Orthorhombic Ag2CoCrF7 from first principles

The starting structure is that of Ag2NiFeF7 (Imma), with Fe replaced by Cr, and Ni replaced by Co.

VASP relaxed the atoms and the lattice in PBE+U, with PBE PAW potentials (F, Cr_pv, Co, Ag), a 520 eV cutoff, Gaussian smearing of 0.05 eV, U = 3.7 eV on Cr d, U = 3.32 eV on Co d and 4×4×4 k-points along the computed cell's own vectors. r2SCAN was run once at that geometry, with no U, from the same starting spins. Its potential for Cr has the 3p shell in the core. The spins are collinear and spin–orbit coupling is left out, so no moment has an orbital part. An atom's moment is the part within a sphere round it, so the atoms' moments needn't add up to the cell's. In a test, such moments on V to Ni lay typically 0.2 to 0.4 μB from measured ordered moments. In a test, a search of spin orders like the one below ended with antiparallel spins for three in four known antiferromagnets, and with parallel ones for seven in eight ferromagnets.

Computing times, on virtual CPUs of a shared server
Method | k-points | Work | Runs | Total CPU time
PBE+U (VASP) | 4×4×4 | 1 cell of 22 atoms, relaxed | 4 | 8.9 h
r2SCAN (VASP) | 4×4×4 | 1 cell of 22 atoms, fixed geometry | 1 | 2 h
A total includes any relaxation, mostly from another method's geometry, and further runs for band edges, spin states, other properties or references, whose cells and meshes can differ.

The PBE+U formation energy is against the pure elements, each relaxed by the same method but with no U on Cr or Co. It includes the fitted corrections of Wang et al. (2021) that the Materials Project uses: −0.462 eV for each F, −1.999 eV for each Cr and −1.638 eV for each Co. In a test on known compounds, such values lay typically 0.05 eV per atom from measured enthalpies, and over 0.18 in one case of ten. It doesn't show whether the crystal is stable against other compounds.

The crystal is orthorhombic, Imma (No. 74), with a = 7.542 Å, b = 10.500 Å, c = 7.771 Å. These and the sites are of the conventional cell, and the computed one has 22 atoms.

Element | Site | Position | Spin moment in PBE+U (μB) | Spin moment in r2SCAN (μB)
F | 8h | 0, 0.0965, 0.7255 | 0.03 | 0.04
F | 16j | 0.2961, 0.1202, 0.0783 | 0.02 | 0.03
F | 4e | 0, 1/4, 0.1745 | 0.00 | 0.01
Cr | 4c | 1/4, 1/4, 1/4 | 2.94 | 2.90
Co | 4b | 0, 0, 1/2 | 2.79 | 2.76
Ag | 4a | 0, 0, 0 | 0.00 | 0.01
Ag | 4d | 1/4, 1/4, 3/4 | 0.00 | 0.00

Net spin moment of the 22-atom cell: PBE+U gives 12.00 μB, r2SCAN gives 12.00 μB
Formation energy: PBE+U gives −2.209 eV/atom
Volume: PBE+U gives 13.98 Å³ per atom

In PBE+U the state given has parallel spins, and a gap at the computed k-points. Its spins started with sizes of 4 μB on Cr and 4 μB on Co. The crystal was first relaxed from a start with parallel spins, and two other patterns of signs were then tried at that geometry. The first state is the one given. The nearest other had antiparallel spins that don't cancel, with a net moment of 6.00 μB for this cell, and lay within 1 meV per atom of Co or Cr of it, above or below. So small a difference leaves the true order open. The relaxation kept the symmetry of the atoms and their starting spins. Any distortions of under 0.02 Å were then averaged out.